Ti2TaNbRu4 (Pmmm)

The starting structure is that of NbRu (Pm-3m), with 1/2 of the Nb replaced by Ti and 1/4 of the Nb replaced by Ta in one ordered arrangement.

How was it computed?
PBE: plane-wave DFT (our DFT code), gave the structure
PET-MAD-S 1.6: machine-learned potential, relaxed for itself
r2SCAN: meta-GGA DFT (our DFT code), relaxed for itself
AM05: plane-wave DFT (VASP), relaxed for itself

Computing times, on virtual CPUs of a shared Intel Xeon (Granite Rapids) server
Method | k-points | One run
PBE (our DFT code) | 11×6×6 | 3 min on 1 CPU
AM05 (VASP) | 11×6×6 | not given
r2SCAN (our DFT code) | 11×6×6 | 2.1 min on 6 CPUs
PET-MAD-S 1.6 | n/a | under 1 s on 1 CPU
One run is the wall time to compute the 8-atom cell from scratch, at fixed geometry with those k-points, plus any analysis of its bands, orbitals and charges, which differs between methods.

The density of states is a broadened average over interpolated bands, and can be 20% or more from the value at the Fermi level itself.

Where are the atoms?
The crystal is orthorhombic (Pmmm). Its primitive cell in extended XYZ format, in Å:
8
Lattice="3.1047 0 0 0 6.3512 0 0 0 6.1951" pbc="T T T"
Ti 0 0 0
Ti 0 0 3.098
Nb 0 3.176 0
Ru 1.552 1.518 1.557
Ru 1.552 1.518 4.638
Ru 1.552 4.834 1.557
Ru 1.552 4.834 4.638
Ta 0 3.176 3.098

What is known of its stability?
At 0 K, PBE finds no imaginary vibration at the zone centre.

What does the calculation predict?
Property | PBE | PET-MAD-S 1.6 | r2SCAN | AM05
Formation energy (eV/atom) | −0.510 | −0.593 | −0.581 | n/a
Volume per atom (Å³) | 15.27 | 15.30 | 15.04 | 14.72
Bulk modulus (GPa) | 228 | 165 | n/a | n/a
Density of states at E_F (states/eV per atom) | 0.80 | n/a | 0.69 | 0.75
Shear modulus (GPa) | 79 | 74 | n/a | n/a
Highest phonon at Γ (cm⁻¹) | 287 | 273 | n/a | n/a

It has no band gap in PBE.